Relaxed structures: Cu

In pure Cu, one Cu atom in 27 was replaced by Co, Ru or W. All runs used one cell of 27 atoms, in which the atoms and the lattice relaxed.

Co substituting for Cu in Cu (Fm-3m), 1 in 27, spin-polarized, relaxed in PBEsol (GPAW):
{"group": "Fm-3m", "cell": {"a": 10.702}, "sites": [["Co", "4a", 0, 0, 0], ["Cu", "24e", 0, 0, 0.3334], ["Cu", "32f", 0.1666, 0.1666, 0.3334], ["Cu", "48h", 0, 0.1658, 0.1658]]}

Ru substituting for Cu in Cu (Fm-3m), 1 in 27, relaxed in PBEsol (GPAW):
{"group": "Fm-3m", "cell": {"a": 10.75}, "sites": [["Cu", "24e", 0, 0, 0.3335], ["Cu", "32f", 0.1666, 0.1666, 0.3334], ["Cu", "48h", 0, 0.1678, 0.1678], ["Ru", "4a", 0, 0, 0]]}

W substituting for Cu in Cu (Fm-3m), 1 in 27, relaxed in PBEsol (GPAW):
{"group": "Fm-3m", "cell": {"a": 10.786}, "sites": [["Cu", "24e", 0, 0, 0.3337], ["Cu", "32f", 0.1665, 0.1665, 0.3335], ["Cu", "48h", 0, 0.1681, 0.1681], ["W", "4a", 0, 0, 0]]}
